Relaxed structures: HfSnS4

In HfSnS4, every Hf atom was replaced by Ti or Zr. Each began in the structure of HfSnS4, and the atoms and the lattice relaxed within its symmetry.

TiSnS4 (P-4m2), held on the lattice of HfSnS4, relaxed in PBE (VASP):
{"group": "P-4m2", "cell": {"a": 4.367, "c": 6.88}, "sites": [["S", "2g", 0, 0.5, 0.1507], ["S", "2g", 0, 0.5, 0.6946], ["Sn", "1c", 0.5, 0.5, 0.5], ["Ti", "1a", 0, 0, 0]]}
